Crystal record: CrCo2 (I4/mmm)

This crystal was modelled from CrFe2 (Fmmm; itself made from Fe by substitution) by replacing Fe by Co.

Method
The geometry is from PBEsol (Quantum ESPRESSO, 40 Ry cutoff) under symmetry constraints. Values from the machine-learned potential PET-OMat-S follow a separate relaxation.

Computing times, on virtual CPUs of a shared server
Method | k-points | One run
PBEsol (Quantum ESPRESSO) | 15×15×15 | 89 s on 4 CPUs
rSCAN (VASP) | 15×15×15 | not given
PET-OMat-S | n/a | 2.8 s on 1 CPU
One run is the wall time to compute the 3-atom cell from scratch, at fixed geometry with those k-points, plus any analysis of its bands, orbitals and charges, which differs between methods.

The cell's proportions changed by 40% as it relaxed. The density of states is a broadened average over interpolated bands, and can be 20% or more from the value at the Fermi level itself. The properties listed below are for a state with no moment on Co or Cr. The Fermi velocity is from interpolated bands, which at times puts it 10 to 20% too low.

Structure
The crystal is tetragonal (I4/mmm). Its primitive cell in fractional coordinates:
a, b, c = 2.442, 2.442, 5.444 Å; α, β, γ = 102.96°, 77.04°, 90°
Cr 0 0 0
Co 0.3336 0.6664 0.3328
Co 0.6664 0.3336 0.6672

Properties
Formation energy (eV/atom): PBEsol gives 0.089, PET-OMat-S gives 0.092
Volume per atom (Å³): PBEsol gives 10.26, PET-OMat-S gives 10.72
Bulk modulus (GPa): PET-OMat-S gives 169
Density of states at E_F (states/eV per atom): PBEsol gives 1.44
Mean Fermi velocity (10⁵ m/s): PBEsol gives 2.7

It has no band gap in PBEsol, and the states at the Fermi level are mainly Co d and Cr d.

Stability
At 0 K, PET-OMat-S finds no imaginary vibration in a supercell of 48 atoms. In PBEsol it is unstable against its elements.